Relaxed structures: Si3Ge2Sn

In Si3Ge2Sn, every Si atom was replaced by Hf or Pb. Each began in the structure of Si3Ge2Sn, and the atoms and the lattice relaxed within its symmetry.

Pb3Ge2Sn (P3m1), unstable to distortion according to a learned potential, relaxed in PBE (Quantum ESPRESSO):
{"group": "P3m1", "cell": {"a": 4.603, "c": 11.645}, "sites": [["Ge", "1b", "1/3", "2/3", 0.7586], ["Ge", "1c", "2/3", "1/3", 0.0788], ["Pb", "1a", 0, 0, 0.4046], ["Pb", "1b", "1/3", "2/3", 0.5216], ["Pb", "1c", "2/3", "1/3", 0.8372], ["Sn", "1a", 0, 0, 0.1491]]}
